Relaxed structures: Si3N4

One point defect at a time was put into Si3N4: N vacancy (site 2 of 4); N vacancy (site 4 of 4); Si interstitial. The perfect cell has 28 atoms. Its lattice was held, and the atoms relaxed.

A neutral N vacancy (site 2 of 4) in Si3N4 (P31c), 28-atom cell, spin-polarized, relaxed in PBEsol (VASP):
{"group": "P3", "cell": {"a": 7.774, "c": 5.635}, "sites": [["N", "1a", 0, 0, 0.5119], ["N", "1b", "1/3", "2/3", 0.8621], ["N", "1c", "2/3", "1/3", 0.3628], ["N", "3d", 0.0051, 0.691, 0.7658], ["N", "3d", 0.046, 0.3945, 0.5302], ["N", "3d", 0.3139, 0.3091, 0.2646], ["N", "3d", 0.3967, 0.0492, 0.0296], ["Si", "3d", 0.0818, 0.5156, 0.8049], ["Si", "3d", 0.0906, 0.8354, 0.511], ["Si", "3d", 0.2432, 0.1566, 0.0112], ["Si", "3d", 0.5164, 0.0829, 0.3029]]}

A neutral N vacancy (site 4 of 4) in Si3N4 (P31c), 28-atom cell, spin-polarized, relaxed in PBEsol (VASP):
{"group": "P3", "cell": {"a": 7.774, "c": 5.635}, "sites": [["N", "1a", 0, 0, 0.0096], ["N", "1a", 0, 0, 0.5094], ["N", "1b", "1/3", "2/3", 0.8608], ["N", "3d", 0.005, 0.6863, 0.7638], ["N", "3d", 0.0416, 0.389, 0.5322], ["N", "3d", 0.3187, 0.3159, 0.2645], ["N", "3d", 0.3956, 0.0516, 0.0304], ["Si", "3d", 0.0818, 0.5123, 0.8045], ["Si", "3d", 0.0885, 0.8346, 0.5102], ["Si", "3d", 0.2536, 0.1678, 0.0108], ["Si", "3d", 0.5191, 0.0951, 0.3062]]}

A neutral Si interstitial in Si3N4 (P31c), 28-atom cell, relaxed in PBEsol (VASP):
29
Lattice="0 0 5.6348 7.7737 0 0 -3.8869 6.7322 0" pbc="T T T"
N 0.014 4.396 0.737
Si 1.45 3.371 1.093
Si -1.646 3.819 1.116
Si 0.263 6.158 1.066
N 2.605 4.663 1.238
N 6.501 2.132 1.305
N -1.401 6.578 1.277
N 1.202 2.534 2.573
N -2.326 4.411 2.573
N 1.059 6.454 2.585
N 0.003 0.035 2.692
Si -0.311 1.713 2.688
Si 2.606 5.632 2.682
Si -2.271 6.141 2.712
N 3.823 2.254 3.605
Si 4.064 0.575 3.862
Si 5.138 3.316 3.89
Si 2.15 3.005 4.013
N 2.911 4.626 4.022
N 2.426 0.035 4.078
N -1.196 2.229 4.139
Si 0.11 4.22 4.381
N 4.935 0.259 5.378
N 5.053 4.118 5.447
N 0.021 0.041 5.547
Si 6.454 1.131 5.532
Si 3.608 5.07 5.522
Si 1.683 0.532 5.552
N 1.928 2.209 5.573
